Relaxed structures: Ga7AlP6Sb2

One point defect at a time was put into Ga7AlP6Sb2: Sb-on-Ga antisite (site 6 of 7); Ga-on-Sb antisite (next to 2 Al and 2 Ga). The perfect cell has 32 atoms. Its lattice was held, and the atoms relaxed.

A neutral Sb-on-Ga antisite (site 6 of 7) in Ga7AlP6Sb2 (Pm), 32-atom cell, relaxed in PBEsol (VASP):
32
Lattice="0 -7.9019 0 9.4569 0 -0.0027 -0.4701 3.9509 9.4458" pbc="T T T"
Ga 8.543 -5.974 0.857
Ga 8.543 -1.928 0.857
P 4.522 0 1.366
P 4.38 -3.951 1.679
Ga 3.174 -5.969 1.771
Ga 3.174 -1.933 1.771
P 8.335 -3.951 2.087
P 8.386 0 2.199
Ga 6.217 0 2.986
Ga 6.236 -3.951 3.07
P 1.871 -5.936 3.748
P 1.871 -1.966 3.748
Ga 0.536 -3.951 3.805
Ga 0.525 0 3.969
Sb 5.888 -5.947 4.584
Sb 5.888 -1.955 4.584
Ga 3.472 -2.018 5.479
Ga 3.472 2.018 5.479
P 9.04 -3.951 5.983
P 8.941 0 6.101
Ga 7.723 -2.018 6.409
Ga 7.723 2.018 6.409
P 3.276 0 6.66
P 3.423 -3.951 6.852
Al 1.24 -3.951 7.66
Al 1.21 0 7.679
P 6.597 -2.169 8.478
P 6.597 2.169 8.478
Ga 5.044 -3.951 8.619
Sb 5.05 0 8.667
Sb 0.974 -1.981 9.288
Sb 0.974 1.981 9.288

A neutral Ga-on-Sb antisite (next to 2 Al and 2 Ga) in Ga7AlP6Sb2 (Pm), 32-atom cell, spin-polarized, relaxed in PBEsol (VASP):
32
Lattice="0 -7.9019 0 9.4569 0 -0.0027 -0.4701 3.9509 9.4458" pbc="T T T"
Ga 8.501 -5.926 0.842
Ga 8.591 -1.975 0.753
P 4.494 -3.937 1.361
P 4.494 -0.014 1.361
Ga 3.091 -1.975 1.635
Ga 3.197 -5.926 1.711
P 8.39 -3.934 2.132
P 8.39 -0.017 2.132
Ga 6.222 -3.945 2.919
Ga 6.222 -0.006 2.919
P 1.927 -5.926 3.761
P 1.934 -1.975 3.776
Ga 0.553 -3.945 3.897
Ga 0.553 -0.006 3.897
Sb 5.895 -5.926 4.573
Sb 5.881 -1.975 4.6
Ga 3.5 1.975 5.546
Ga 3.455 -1.975 5.577
P 8.995 -3.964 6.073
P 8.995 0.014 6.073
Ga 7.713 -1.975 6.478
Ga 7.678 1.975 6.476
P 3.426 -3.96 6.881
P 3.426 0.009 6.881
Al 1.243 -4.163 7.696
Al 1.243 0.212 7.696
P 6.434 -1.975 8.509
P 6.426 1.975 8.516
Ga 5.058 -3.958 8.641
Ga 5.058 0.007 8.641
Sb 0.952 -1.975 9.231
Ga 0.91 1.975 9.425
